RbLi6VO6 (R-3m)

The starting structure is that of KLi6IrO6 (R-3m), with Ir replaced by V, and K replaced by Rb.

Method
VASP relaxed the atoms and the lattice in PBE+U, with PBE PAW potentials (Li_sv, O, V_pv, Rb_sv), a 520 eV cutoff, Gaussian smearing of 0.05 eV, U = 3.25 eV on V d and 5×5×5 k-points along the computed cell's own vectors. r2SCAN was run once at that geometry, with no U, from the same starting spins. The spins are collinear and spin–orbit coupling is left out, so no moment has an orbital part. An atom's moment is the part within a sphere round it, so the atoms' moments needn't add up to the cell's.

Computing times, on virtual CPUs of a shared Intel Xeon server
Method | k-points | Work | Runs | Total CPU time
PBE+U (VASP) | 5×5×5 | 1 cell of 14 atoms, relaxed | 6 | 1.7 h
r2SCAN (VASP) | 5×5×5 | 1 cell of 14 atoms, fixed geometry | 1 | 5.4 min
A total includes any relaxation, mostly from another method's geometry, and further runs for band edges, spin states, other properties or references, whose cells and meshes can differ.

The PBE+U formation energy is against the pure elements, each relaxed by the same method but with no U on V. It includes the fitted corrections of Wang et al. (2021) that the Materials Project uses: −0.687 eV for each O and −1.700 eV for each V. In a test on known compounds, such values lay typically 0.05 eV per atom from measured enthalpies, and over 0.18 in one case of ten. It doesn't show whether the crystal is stable against other compounds.

Results
Property | Method and value
Net spin moment of the 14-atom cell | PBE+U gives 0.00 μB, r2SCAN gives 0.00 μB
Formation energy | PBE+U gives −2.192 eV/atom
Volume | PBE+U gives 9.91 Å³ per atom

In PBE+U the state given has no atom with a moment of 0.1 μB or more, and a gap at the computed k-points. Its spins started with sizes of 3 μB on V. The crystal was first relaxed from a start with parallel spins, and two other patterns of signs were then tried at that geometry. Both ended with much the same moments as the first. An order that wasn't tried may lie lower. The relaxation kept the symmetry of the atoms and their starting spins. Any distortions of under 0.02 Å were then averaged out.

Structure
The crystal is trigonal, R-3m (No. 166, hexagonal axes), with a = 8.175 Å, c = 7.187 Å. These and the sites are of the conventional cell, and the computed one has 14 atoms.

Element | Site | Position | Spin moment in PBE+U (μB) | Spin moment in r2SCAN (μB)
Li | 18f | 0, 0.3376, 0 | 0.00 | 0.00
O | 18h | 0.1143, 0.2285, 0.1515 | 0.00 | 0.00
V | 3a | 0, 0, 0 | 0.00 | 0.00
Rb | 3b | 0, 0, 1/2 | 0.00 | 0.00